Relaxed structures: Ba2AuP

The crystal structure of Ba2AuP was changed from Fm-3m to R-3m or R3m. The composition was held, and the atoms and the lattice relaxed within each structure's symmetry.

Ba2AuP (R-3m), relaxed in PBEsol (Quantum ESPRESSO):
{"group": "R-3m", "cell": {"a": 4.638, "c": 22.517}, "sites": [["Au", "3a", 0, 0, 0], ["Ba", "6c", 0, 0, 0.2411], ["P", "3b", 0, 0, 0.5]]}
